Y2C3N6 (C2/m)

The starting structure is a calculated one from the Materials Cloud three-dimensional crystals database, as copied in the data set Massive Atomic Diversity.

Structure relaxed by HSE06 in our DFT code. Relaxed separately: r2SCAN (our DFT code), the machine-learned potential PET-OMat-S and PBEsol (our DFT code).

Computing times, on virtual CPUs of a shared AMD EPYC server
Method | k-points | One run
HSE06 (our DFT code) | 7×5×7 | 43 s on 4 CPUs
HSE06 (VASP) | 4×3×4 | not given
PBEsol (our DFT code) | 7×5×7 | 30 s on 1 CPU
r2SCAN (our DFT code) | 7×5×7 | 58 s on 1 CPU
LAK (VASP) | 7×5×7 | not given
OFR2 (VASP) | 7×5×7 | not given
r2SCAN0 (our DFT code) | 4×3×4 | 56 s on 1 CPU
PET-OMat-S | n/a | under 1 s on 1 CPU
One run is the wall time to compute the 11-atom cell from scratch, at fixed geometry with those k-points, plus any analysis of its bands, orbitals and charges, which differs between methods. Semilocal runs correct the energies, forces and stresses of HSE06 (VASP) and r2SCAN0 (our DFT code) for a coarse k-mesh, and a single run's time leaves them out.

The formation energy's elemental references include diamond-cubic C.

The crystal is monoclinic (C2/m). Its primitive cell in JSON:
{"lattice_angstrom": [[0.0, 3.7917, 0.0], [-0.5262, 0.0, 5.1753], [7.149, -1.8958, -0.0301]], "species": ["C", "C", "C", "N", "N", "N", "N", "N", "N", "Y", "Y"], "fractional": [[0.0, 0.0, 0.0], [0.3284, 0.9063, 0.6569], [0.6716, 0.0937, 0.3431], [0.0114, 0.2355, 0.0228], [0.9886, 0.7645, 0.9772], [0.31, 0.6685, 0.6201], [0.69, 0.3315, 0.3799], [0.3436, 0.1382, 0.6872], [0.6564, 0.8618, 0.3128], [0.1343, 0.5696, 0.2686], [0.8657, 0.4304, 0.7314]]}

Y has 7 N at 2.34 to 2.51 Å.

Property | Method and value
Formation energy (eV/atom) | HSE06 gives −0.847, r2SCAN gives −0.973, PET-OMat-S gives −0.897, PBEsol gives −0.845
Mean static permittivity | PBEsol gives 11.2
Bulk modulus (GPa) | PET-OMat-S gives 98, PBEsol gives 109
Long-wavelength refractive index | PBEsol gives 2.16
Shear modulus (GPa) | PET-OMat-S gives 45, PBEsol gives 45

At 0 K, PBEsol finds no imaginary vibration at the zone centre.